B6AlInP4As4 (P1)

B6AlInP4As4 was built from Ga3AlP2As2 (Cm; itself made from GaP by substitution) by replacing Ga by B, then replacing 50% of the Al by In in an ordered pattern.

Structure relaxed by PBEsol in the program VASP. Relaxed separately: the machine-learned potential PET-MAD-S 1.6.

Computing times, on virtual CPUs of a shared server
Method | k-points | One run
PBEsol (VASP) | 5×5×5 | 2.8 min on 4 CPUs
PET-MAD-S 1.6 | n/a | under 1 s on 1 CPU
One run is the wall time to compute the 16-atom cell from scratch, at fixed geometry with those k-points, plus any analysis of its bands, orbitals and charges, which differs between methods.

The density of states is a broadened average over interpolated bands, and can be 20% or more from the value at the Fermi level itself. The formation energy's elemental references include orthorhombic P. A review of the runs doubts the density of states, as the average over energy may be far from the value at the Fermi level itself, and can even change the other way. A review of the runs doubts the density of states, as the k-mesh, or the interpolation on it, may be too coarse.

The crystal is triclinic (P1). Its primitive cell in POSCAR format:
B6AlInP4As4
1.0
-5.7462 1.6882 -0.027
-0.0009 6.7495 0.0004
1.0172 -3.3754 -6.158
In Al P B As
1 1 4 6 4
Direct
0.9897 0.9942 0.4829
0.0033 0.4919 0.4862
0.6429 0.0613 0.9445
0.6442 0.5615 0.9445
0.1339 0.7877 0.1456
0.1304 0.2968 0.1553
0.9988 0.0048 0.0094
0.9953 0.506 0.0096
0.5226 0.2602 0.7807
0.5265 0.7567 0.7773
0.4801 0.7364 0.2164
0.4786 0.2413 0.218
0.5507 0.0724 0.4205
0.5791 0.567 0.423
0.1604 0.3407 0.7443
0.1636 0.8212 0.7419

At 0 K, PET-MAD-S 1.6 finds no imaginary vibration in a supercell of 64 atoms. Its PBEsol energy of mixing from B3AlP2As2 and B3InP2As2 in the Cm structure is +7 meV/atom.

Method | Formation energy (eV/atom) | Volume per atom (Å³) | Bulk modulus (GPa) | Density of states within 0.4 eV of E_F (states/eV per atom)
PBEsol | −0.002 | 14.94 | n/a | 0.10
PET-MAD-S 1.6 | −0.084 | 15.04 | 117 | n/a

It has no band gap in PBEsol. The tight-binding model GFN1-xTB has no result, as it failed a test of convergence.